Relaxed structures: TiNb

Films of TiNb with (100) faces were cut to different thicknesses. Each has the bulk's composition, and bare surfaces. The in-plane lattice was held at the bulk's, and all atoms relaxed.

The (100) surface of TiNb (Cmmm), 4.9 Å film, relaxed in PBE (VASP):
6
Lattice="4.6414 0 0 0 4.6301 0 0 0 16.2621" pbc="T T F"
Ti 2.321 0 6.628
Nb 0 2.315 6.693
Nb 0 0 8.131
Ti 2.321 2.315 8.131
Ti 2.321 0 9.634
Nb 0 2.315 9.569

The (100) surface of TiNb (Cmmm), 6.5 Å film, relaxed in PBE (VASP):
8
Lattice="4.6414 0 0 0 4.6301 0 0 0 17.8931" pbc="T T F"
Ti 2.321 0 6.61
Nb 0 2.315 6.635
Nb 0 0 8.128
Ti 2.321 2.315 8.141
Ti 2.321 0 9.752
Nb 0 2.315 9.765
Nb 0 0 11.258
Ti 2.321 2.315 11.283

The (100) surface of TiNb (Cmmm), 8.2 Å film, relaxed in PBE (VASP):
10
Lattice="4.6414 0 0 0 4.6301 0 0 0 19.5241" pbc="T T F"
Ti 2.321 0 6.64
Nb 0 2.315 6.656
Nb 0 0 8.048
Ti 2.321 2.315 8.202
Ti 2.321 0 9.762
Nb 0 2.315 9.762
Ti 2.321 2.315 11.322
Nb 0 0 11.476
Ti 2.321 0 12.884
Nb 0 2.315 12.868

The (100) surface of TiNb (Cmmm), 9.8 Å film, relaxed in PBE (VASP):
12
Lattice="4.6414 0 0 0 4.6301 0 0 0 21.1552" pbc="T T F"
Ti 2.321 0 6.636
Nb 0 2.315 6.625
Nb 0 0 8.063
Ti 2.321 2.315 8.161
Nb 0 2.315 9.69
Ti 2.321 0 9.782
Ti 2.321 2.315 11.373
Nb 0 0 11.465
Ti 2.321 0 12.994
Nb 0 2.315 13.092
Nb 0 0 14.531
Ti 2.321 2.315 14.519
